Computed properties of Sc3Ir2In3 (P-62m)

The starting structure is a calculated one from the Alexandria database (agm002313777).

Our DFT code relaxed the cell in r2SCAN, with our DFT code's soft PAW datasets, plane waves to 500 eV, Gaussian smearing of 0.1 eV. That geometry also served for the hybrid HSE06 (our DFT code). A copy was also relaxed with PBEsol (our DFT code) and the machine-learned potential PET-OMAD-S.

Computing times, on virtual CPUs of a shared AMD EPYC server
Method | k-points | One run
r2SCAN (our DFT code) | 6×6×11 | 63 s on 1 CPU
r2SCAN (VASP) | 6×6×11 | not given
PBEsol (our DFT code) | 6×6×11 | 43 s on 1 CPU
r2SCAN+D3(BJ)-ATM+SOC (our DFT code) | 6×6×11 | 1.7 min on 2 CPUs
HSE06 (our DFT code) | 6×6×10 | 66 s on 8 CPUs
HISS (our DFT code) | 6×6×10 | 70 s on 8 CPUs
PET-OMAD-S | n/a | under 1 s on 1 CPU
One run is the wall time to compute the 8-atom cell from scratch, at fixed geometry with those k-points, plus any analysis of its bands, orbitals and charges, which differs between methods.

HSE06 tends to make a metal's bands too wide and its moments too large, so a GGA is often nearer to measurement. The density of states is a broadened average over interpolated bands, and can be 20% or more from the value at the Fermi level itself.

The crystal is hexagonal, P-62m (No. 189), with a = 7.451 Å, c = 3.291 Å. Its sites are Sc 3f (0, 0.5774, 0); In 3g (0, 0.2347, 1/2); Ir 2d (1/3, 2/3, 1/2).

At 0 K, PBEsol finds no imaginary vibration at the zone centre.

Property | Method and value
Formation energy (eV/atom) | r2SCAN gives −0.764, PBEsol gives −0.675, PET-OMAD-S gives −0.698
Volume per atom (Å³) | r2SCAN gives 19.78, PBEsol gives 19.30, PET-OMAD-S gives 19.23
Bulk modulus (GPa) | PBEsol gives 110, PET-OMAD-S gives 108
Density of states at E_F (states/eV per atom) | r2SCAN gives 0.69, HSE06 gives 0.55, PBEsol gives 0.70

It has no band gap in r2SCAN. It has none in HSE06 or HISS either.